Relaxed structures: YMnFeGe2

The outermost plane of Mn on both faces of a (100) film of YMnFeGe2 was replaced by Cr, Cu or Re. The film has 20 atoms in its cell. They relaxed, at the in-plane lattice that an earlier step gave it.

A (100) film of YMnFeGe2, about 8 Å thick, spin-polarized, relaxed in PBEsol:
20
Lattice="3.8856 0 0 0 10.4789 0 0 0 18.8285" pbc="T T F"
Ge 1.943 1.287 6.293
Ge 1.943 9.107 6.301
Mn 0 2.63 6.644
Y 1.943 5.319 6.757
Fe 0 7.884 6.844
Y 0 10.462 8.21
Fe 1.943 2.674 8.307
Mn 1.943 7.815 8.373
Ge 0 3.981 8.586
Ge 0 6.475 8.707
Ge 1.943 1.235 10.122
Ge 1.943 9.221 10.243
Mn 0 2.575 10.455
Fe 0 7.913 10.522
Y 1.943 5.222 10.619
Fe 1.943 2.644 11.984
Y 0 0.08 12.072
Mn 1.943 7.87 12.185
Ge 0 3.867 12.527
Ge 0 6.526 12.535

A (100) film of YMnFeGe2, about 8 Å thick, with Cr for the outermost Mn, spin-polarized, relaxed in PBEsol:
20
Lattice="3.8856 0 0 0 10.4789 0 0 0 19.2425" pbc="T T F"
Ge 1.943 1.248 6.525
Ge 1.943 9.084 6.546
Cr 0 2.685 6.677
Y 1.943 5.389 6.936
Fe 0 7.888 7.083
Y 0 10.459 8.438
Fe 1.943 2.656 8.529
Ge 0 3.969 8.706
Mn 1.943 7.807 8.651
Ge 0 6.449 8.915
Ge 1.943 1.21 10.328
Ge 1.943 9.208 10.536
Mn 0 2.568 10.591
Fe 0 7.896 10.713
Y 1.943 5.22 10.805
Fe 1.943 2.649 12.159
Y 0 0.149 12.306
Cr 1.943 7.925 12.566
Ge 0 3.845 12.697
Ge 0 6.487 12.717

A (100) film of YMnFeGe2, about 8 Å thick, with Cu for the outermost Mn, spin-polarized, relaxed in PBEsol:
20
Lattice="3.8856 0 0 0 10.4789 0 0 0 19.2425" pbc="T T F"
Ge 1.943 9.164 6.465
Ge 1.943 1.334 6.583
Cu 0 2.542 6.881
Y 1.943 5.288 6.989
Fe 0 7.93 6.984
Mn 1.943 7.838 8.531
Y 0 10.448 8.472
Fe 1.943 2.663 8.563
Ge 0 3.94 8.772
Ge 0 6.489 8.85
Ge 1.943 1.249 10.393
Ge 1.943 9.18 10.471
Mn 0 2.598 10.711
Fe 0 7.902 10.679
Y 1.943 5.208 10.771
Y 0 0.048 12.254
Fe 1.943 2.69 12.258
Cu 1.943 7.781 12.362
Ge 0 6.573 12.659
Ge 0 3.925 12.777

A (100) film of YMnFeGe2, about 8 Å thick, with Re for the outermost Mn, spin-polarized, relaxed in PBEsol:
20
Lattice="3.8856 0 0 0 10.4789 0 0 0 19.2425" pbc="T T F"
Ge 1.943 1.233 6.208
Ge 1.943 9.066 6.353
Re 0 2.624 6.948
Y 1.943 5.247 6.941
Fe 0 7.884 6.971
Y 0 0.012 8.309
Fe 1.943 2.613 8.339
Mn 1.943 7.862 8.472
Ge 0 4.061 8.939
Ge 0 6.553 8.912
Ge 1.943 1.313 10.33
Ge 1.943 9.301 10.304
Mn 0 2.623 10.77
Y 1.943 5.251 10.934
Fe 0 7.853 10.904
Y 0 0.007 12.301
Fe 1.943 2.645 12.272
Re 1.943 7.863 12.295
Ge 0 3.827 12.89
Ge 0 6.472 13.034
